Relaxed structures: TiNiCuZn

In TiNiCuZn, every Zn atom was replaced by Li, Ga or Cd. Each began in the structure of TiNiCuZn, and the atoms and the lattice relaxed within its symmetry.

TiNiCuCd (P4mm), held on the lattice of TiNiCuZn, relaxed in PBE (GPAW):
{"group": "P4mm", "cell": {"a": 3.046, "c": 5.81}, "sites": [["Cd", "1b", 0.5, 0.5, 0.7487], ["Cu", "1a", 0, 0, 0.4795], ["Ni", "1a", 0, 0, 0.0367], ["Ti", "1b", 0.5, 0.5, 0.2351]]}
